Relaxed structures: Ca2PtO4

In Ca2PtO4, every Ca atom was replaced by Mg, Cd or Ba. Each began in the structure of Ca2PtO4, and the atoms and the lattice relaxed within its symmetry.

Ca2PtO4 (Pbam), relaxed in optB86b-vdW (VASP):
{"group": "Pbam", "cell": {"a": 5.749, "b": 9.476, "c": 3.243}, "sites": [["Ca", "4g", 0.0791, 0.3156, 0], ["O", "4g", 0.2139, 0.0485, 0], ["O", "4h", 0.1376, 0.8008, 0.5], ["Pt", "2b", 0, 0, 0.5]]}

Ca2PtO4 (Pbam), relaxed in vdW-DF-cx (SIESTA):
{"group": "Pbam", "cell": {"a": 5.765, "b": 9.378, "c": 3.239}, "sites": [["Ca", "4g", 0.0821, 0.3149, 0], ["O", "4g", 0.2124, 0.0493, 0], ["O", "4h", 0.1365, 0.7994, 0.5], ["Pt", "2b", 0, 0, 0.5]]}

Mg2PtO4 (Pbam), relaxed in PBEsol (our DFT code):
{"group": "Pbam", "cell": {"a": 5.198, "b": 9.11, "c": 3.017}, "sites": [["Mg", "4g", 0.0657, 0.3159, 0], ["O", "4g", 0.2486, 0.037, 0], ["O", "4h", 0.1506, 0.7954, 0.5], ["Pt", "2b", 0, 0, 0.5]]}

Mg2PtO4 (Pbam), relaxed in r2SCAN (our DFT code):
{"group": "Pbam", "cell": {"a": 5.194, "b": 9.135, "c": 3.012}, "sites": [["Mg", "4g", 0.0651, 0.3166, 0], ["O", "4g", 0.2498, 0.5372, 0], ["O", "4h", 0.1508, 0.7954, 0.5], ["Pt", "2b", 0, 0, 0.5]]}

Mg2PtO4 (Pbam), relaxed in optB86b-vdW (VASP):
{"group": "Pbam", "cell": {"a": 5.222, "b": 9.146, "c": 3.026}, "sites": [["Mg", "4g", 0.0662, 0.3163, 0], ["O", "4g", 0.2478, 0.5362, 0], ["O", "4h", 0.1504, 0.7938, 0.5], ["Pt", "2b", 0, 0, 0.5]]}

Cd2PtO4 (Pbam), relaxed in PBEsol (our DFT code):
{"group": "Pbam", "cell": {"a": 5.525, "b": 9.804, "c": 3.143}, "sites": [["Cd", "4g", 0.0559, 0.3219, 0], ["O", "4g", 0.224, 0.0353, 0], ["O", "4h", 0.1385, 0.8104, 0.5], ["Pt", "2b", 0, 0, 0.5]]}

Cd2PtO4 (Pbam), relaxed in r2SCAN (our DFT code):
{"group": "Pbam", "cell": {"a": 5.561, "b": 9.783, "c": 3.152}, "sites": [["Cd", "4g", 0.0583, 0.3216, 0], ["O", "4g", 0.2233, 0.0374, 0], ["O", "4h", 0.1389, 0.8094, 0.5], ["Pt", "2b", 0, 0, 0.5]]}

Cd2PtO4 (Pbam), relaxed in optB86b-vdW (VASP):
{"group": "Pbam", "cell": {"a": 5.596, "b": 9.852, "c": 3.172}, "sites": [["Cd", "4g", 0.0571, 0.322, 0], ["O", "4g", 0.2236, 0.0363, 0], ["O", "4h", 0.1386, 0.8097, 0.5], ["Pt", "2b", 0, 0, 0.5]]}

Ba2PtO4 (Pbam), relaxed in PBEsol (our DFT code):
{"group": "Pbam", "cell": {"a": 6.366, "b": 10.24, "c": 3.383}, "sites": [["Ba", "4g", 0.0714, 0.3264, 0], ["O", "4g", 0.178, 0.0529, 0], ["O", "4h", 0.1247, 0.817, 0.5], ["Pt", "2b", 0, 0, 0.5]]}

Ba2PtO4 (Pbam), relaxed in r2SCAN (our DFT code):
{"group": "Pbam", "cell": {"a": 6.451, "b": 10.317, "c": 3.399}, "sites": [["Ba", "4g", 0.0715, 0.3254, 0], ["O", "4g", 0.1778, 0.052, 0], ["O", "4h", 0.1251, 0.8181, 0.5], ["Pt", "2b", 0, 0, 0.5]]}

Ba2PtO4 (Pbam), relaxed in optB86b-vdW (VASP):
{"group": "Pbam", "cell": {"a": 6.429, "b": 10.244, "c": 3.415}, "sites": [["Ba", "4g", 0.0712, 0.3264, 0], ["O", "4g", 0.1787, 0.054, 0], ["O", "4h", 0.1271, 0.8158, 0.5], ["Pt", "2b", 0, 0, 0.5]]}

Ba2PtO4 (Pbam), relaxed in vdW-DF-cx (SIESTA):
{"group": "Pbam", "cell": {"a": 6.434, "b": 10.156, "c": 3.415}, "sites": [["Ba", "4g", 0.0737, 0.327, 0], ["O", "4g", 0.1774, 0.0548, 0], ["O", "4h", 0.1261, 0.8149, 0.5], ["Pt", "2b", 0, 0, 0.5]]}

Cd2PtO4 (Pbam), held on the lattice of Ca2PtO4, relaxed in HSE06 (our DFT code):
{"group": "Pbam", "cell": {"a": 5.72, "b": 9.543, "c": 3.205}, "sites": [["Cd", "4g", 0.069, 0.3189, 0], ["O", "4g", 0.2143, 0.0367, 0], ["O", "4h", 0.1326, 0.8055, 0.5], ["Pt", "2b", 0, 0, 0.5]]}

Cd2PtO4 (Pbam), held on the lattice of Ca2PtO4, relaxed in PBEsol (our DFT code):
{"group": "Pbam", "cell": {"a": 5.71, "b": 9.425, "c": 3.218}, "sites": [["Cd", "4g", 0.0653, 0.3195, 0], ["O", "4g", 0.2143, 0.0373, 0], ["O", "4h", 0.1378, 0.804, 0.5], ["Pt", "2b", 0, 0, 0.5]]}

Cd2PtO4 (Pbam), held on the lattice of Ca2PtO4, relaxed in r2SCAN (our DFT code):
{"group": "Pbam", "cell": {"a": 5.736, "b": 9.49, "c": 3.226}, "sites": [["Cd", "4g", 0.0675, 0.3191, 0], ["O", "4g", 0.2149, 0.0385, 0], ["O", "4h", 0.137, 0.8041, 0.5], ["Pt", "2b", 0, 0, 0.5]]}

Cd2PtO4 (Pbam), held on the lattice of Ca2PtO4, relaxed in optB86b-vdW (VASP):
{"group": "Pbam", "cell": {"a": 5.749, "b": 9.476, "c": 3.243}, "sites": [["Cd", "4g", 0.0641, 0.3201, 0], ["O", "4g", 0.2145, 0.0389, 0], ["O", "4h", 0.1403, 0.8038, 0.5], ["Pt", "2b", 0, 0, 0.5]]}
